Relaxed structures: HfTi3O8

Biaxial strain was applied to HfTi3O8 in the (010) plane. Positive strain is tensile. Indices refer to the conventional cell of the ordered crystal (Cmmm). On the tetragonal axes of the simpler crystal in which Ti and Hf aren't told apart, (010) is of the type {110}. The atoms and the rest of the lattice relaxed, so that the only stress is the imposed one.

HfTi3O8 (Cmmm), +1.5% biaxial strain in the (010) plane, relaxed in PBE (VASP):
{"group": "Cmmm", "cell": {"a": 6.634, "b": 6.722, "c": 6.169}, "sites": [["Hf", "2c", 0, 0.5, 0.5], ["O", "4g", 0.1928, 0, 0], ["O", "4h", 0.1864, 0, 0.5], ["O", "8n", 0, 0.302, 0.2377], ["Ti", "2b", 0, 0.5, 0], ["Ti", "4k", 0, 0, 0.2447]]}

HfTi3O8 (Cmmm), +3% biaxial strain in the (010) plane, relaxed in PBE (VASP):
{"group": "Cmmm", "cell": {"a": 6.604, "b": 6.821, "c": 6.26}, "sites": [["Hf", "2c", 0, 0.5, 0.5], ["O", "4g", 0.1918, 0, 0], ["O", "4h", 0.1855, 0, 0.5], ["O", "8n", 0, 0.3032, 0.2381], ["Ti", "2b", 0, 0.5, 0], ["Ti", "4k", 0, 0, 0.2445]]}

HfTi3O8 (Cmmm), +4.5% biaxial strain in the (010) plane, relaxed in PBE (VASP):
{"group": "Cmmm", "cell": {"a": 6.574, "b": 6.92, "c": 6.351}, "sites": [["Hf", "2c", 0, 0.5, 0.5], ["O", "4g", 0.1909, 0, 0], ["O", "4h", 0.1845, 0, 0.5], ["O", "8n", 0, 0.3045, 0.2385], ["Ti", "2b", 0, 0.5, 0], ["Ti", "4k", 0, 0, 0.2443]]}

HfTi3O8 (Cmmm), +4.5% biaxial strain in the (010) plane, other dimensions held, relaxed in PBE (VASP):
{"group": "Cmmm", "cell": {"a": 6.666, "b": 6.92, "c": 6.351}, "sites": [["Hf", "2c", 0, 0.5, 0.5], ["O", "4g", 0.1898, 0, 0], ["O", "4h", 0.1849, 0, 0.5], ["O", "8n", 0, 0.3053, 0.2381], ["Ti", "2b", 0, 0.5, 0], ["Ti", "4k", 0, 0, 0.244]]}
